Crystal record: InAu2As2P (P3m1)

InAu2As2P was built from InAl2Sb3 (P3m1; itself made from AlSb by substitution) by replacing Sb by As, then replacing 33.3% of the As by P in an ordered pattern, then replacing Al by Au.

How was it computed?
VASP relaxed the cell in PBEsol, with PBE PAW potentials (P, As, In_d, Au), a 520 eV cutoff, Gaussian smearing of 0.1 eV. A copy was also relaxed with the machine-learned potential PET-OMat-S.

Computing times, on virtual CPUs of a shared server
Method | k-points | One run
PBEsol (VASP) | 9×9×2 | 4.4 min on 2 CPUs
TPSS (VASP) | 9×9×2 | 50 min on 2 CPUs
HSE03 (VASP) | 5×5×1 | 8.6 min on 12 CPUs
PET-OMat-S | n/a | under 1 s on 1 CPU
One run is the wall time to compute the 12-atom cell from scratch, at fixed geometry with those k-points, plus any analysis of its bands, orbitals and charges, which differs between methods.

A machine-learned potential finds that this structure, once disturbed, distorts and gains at least 10 meV per atom. The density of states is a broadened average over interpolated bands, and can be 20% or more from the value at the Fermi level itself. The formation energy's elemental references include orthorhombic P.

Where are the atoms?
data_InAu2As2P
_symmetry_space_group_name_H-M 'P3m1'
_symmetry_Int_Tables_number 156
_cell_length_a 3.992
_cell_length_b 3.992
_cell_length_c 20.792
_cell_angle_alpha 90
_cell_angle_beta 90
_cell_angle_gamma 120
loop_
_atom_site_label
_atom_site_fract_x
_atom_site_fract_y
_atom_site_fract_z
Au1 0 0 0.9956
Au2 0 0 0.3259
Au3 0.3333 0.6667 0.8254
Au4 0 0 0.6842
In1 0.3333 0.6667 0.1742
In2 0.3333 0.6667 0.5073
P1 0.3333 0.6667 0.2959
As1 0 0 0.1144
As2 0.3333 0.6667 0.6343
As3 0 0 0.4488
As4 0.3333 0.6667 0.9463
P2 0 0 0.7979

What is known of its stability?
At 0 K, PET-OMat-S finds a vibration that is very soft or unstable. In PBEsol it is unstable against its elements.

What does the calculation predict?
Formation energy (eV/atom): PBEsol gives 0.174, PET-OMat-S gives 0.107
Volume per atom (Å³): PBEsol gives 23.91, PET-OMat-S gives 25.21
Density of states within 0.4 eV of E_F (states/eV per atom): PBEsol gives 0.61

It has no band gap in PBEsol.